Relaxed structures: CePt2Zn3

In CePt2Zn3, every Ce atom was replaced by Y, La, Nd or Er. Each began in the structure of CePt2Zn3, and the atoms and the lattice relaxed within its symmetry.

YPt2Zn3 (P6/mmm), relaxed in r2SCAN (VASP):
{"group": "P6/mmm", "cell": {"a": 5.27, "c": 4.256}, "sites": [["Pt", "2c", "1/3", "2/3", 0], ["Y", "1a", 0, 0, 0], ["Zn", "3g", 0, 0.5, 0.5]]}

NdPt2Zn3 (P6/mmm), spin-polarized, relaxed in r2SCAN (VASP):
{"group": "P6/mmm", "cell": {"a": 5.396, "c": 4.217}, "sites": [["Nd", "1a", 0, 0, 0], ["Pt", "2c", "1/3", "2/3", 0], ["Zn", "3g", 0, 0.5, 0.5]]}
